Computed properties of Rh6As3P (Fmm2)

This crystal was derived from Rh3P2 (P-4m2) by replacing 75% of the P by As in an ordered pattern.

How was it computed?
Structure relaxed by r2SCAN in our DFT code. Relaxed separately: PBEsol (our DFT code) and the machine-learned potential PET-MAD-S 1.6.

Computing times, on virtual CPUs of a shared AMD EPYC server
Method | k-points | One run
r2SCAN (our DFT code) | 7×7×7 | 1.9 min on 1 CPU
PBEsol (our DFT code) | 7×7×7 | 76 s on 1 CPU
SCAN (VASP) | 7×7×7 | not given
PET-MAD-S 1.6 | n/a | under 1 s on 1 CPU
One run is the wall time to compute the 10-atom cell from scratch, at fixed geometry with those k-points, plus any analysis of its bands, orbitals and charges, which differs between methods.

The formation energy's elemental references include orthorhombic P. The density of states is a broadened average over interpolated bands, and can be 20% or more from the value at the Fermi level itself.

What does the calculation predict?
Property | Method and value
Formation energy (eV/atom) | r2SCAN gives −0.556, PBEsol gives −0.515, PET-MAD-S 1.6 gives −0.566
Volume per atom (Å³) | r2SCAN gives 15.03, PBEsol gives 14.76, PET-MAD-S 1.6 gives 15.08
Bulk modulus (GPa) | PET-MAD-S 1.6 gives 188
Density of states within 0.4 eV of E_F (states/eV per atom) | r2SCAN gives 0.53, PBEsol gives 0.58

It has no band gap in r2SCAN, and the states at the Fermi level are mainly Rh d.

What is known of its stability?
At 0 K, r2SCAN finds it unstable, with imaginary vibration at the zone centre (down to 29i cm⁻¹).

Where are the atoms?
The crystal is orthorhombic (Fmm2). Its primitive cell in POSCAR format:
Rh6As3P
1.0
-3.3782 3.4979 0
-3.3782 -3.4979 0
3.3782 0 6.3586
As P Rh
3 1 6
Direct
0.6236 0.1236 0.7471
0.1236 0.6236 0.7471
0.8713 0.8713 0.2426
0.3858 0.3858 0.2716
0.0268 0.0268 0.0053
0.4785 0.4785 0.0053
0.4317 0.9317 0.3634
0.9317 0.4317 0.3634
0.0622 0.0622 0.6245
0.5648 0.5648 0.6296